Orthorhombic ScAl4N5 from first principles

ScAl4N5 was modelled from InAl4N5 (Imm2; itself made from AlN by substitution) by replacing In by Sc.

How was it computed?
We optimised the atoms and lattice with plane-wave r2SCAN in VASP, keeping the symmetry. We then ran the hybrid HSE06 (VASP) on the result. For comparison we relaxed it with PBEsol (VASP).

Computing times, on virtual CPUs of a shared Intel Xeon server
Method | k-points | One run
r2SCAN (VASP) | 8×8×8 | 5.5 min on 1 CPU
PBEsol (VASP) | 8×8×8 | 2.4 min on 1 CPU
HSE06 (VASP) | 5×5×5 | 12 min on 16 CPUs
One run is the wall time to compute the 10-atom cell from scratch, at fixed geometry with those k-points, plus any analysis of its bands, orbitals and charges, which differs between methods.

Where are the atoms?
The crystal is orthorhombic (Imm2). Its primitive cell in extended XYZ format, in Å:
10
Lattice="-3.1509 0 0 0 0 -4.4368 1.5755 -7.9798 -2.2184" pbc="T T T"
N -1.575 -1.752 -3.378
N 0 0 -0.902
N 0 -6.228 -5.596
N -1.575 -4.785 -3.365
N 0 -3.195 -1.147
Al 0 -1.679 -4.432
Al -1.575 -6.301 -2.214
Al 0 -4.736 -4.454
Al -1.575 -3.244 -2.235
Sc -1.575 0 -2.225

Sc has 4 N at 2.06 to 2.10 Å; Al has 4 N at 1.88 to 1.92 Å.

What is known of its stability?
At 0 K, PBEsol finds no imaginary vibration at the zone centre.

What does the calculation predict?
Property | r2SCAN | HSE06 | PBEsol
Band gap (eV) | 3.27 | 4.00 | 2.74
Formation energy (eV/atom) | −1.653 | n/a | −1.493
Volume per atom (Å³) | 11.16 | n/a | 11.17
Mean static permittivity | n/a | n/a | 9.7
Bulk modulus (GPa) | 195 | n/a | 187
Harmonic-mean electron mass (m_e) | 0.558 | n/a | 0.513

In r2SCAN the gap is direct; the valence edge is mainly N p.

What has been measured?
A sample of this composition has been made, with a cell that fits P63mc (Schörmann et al., 2025).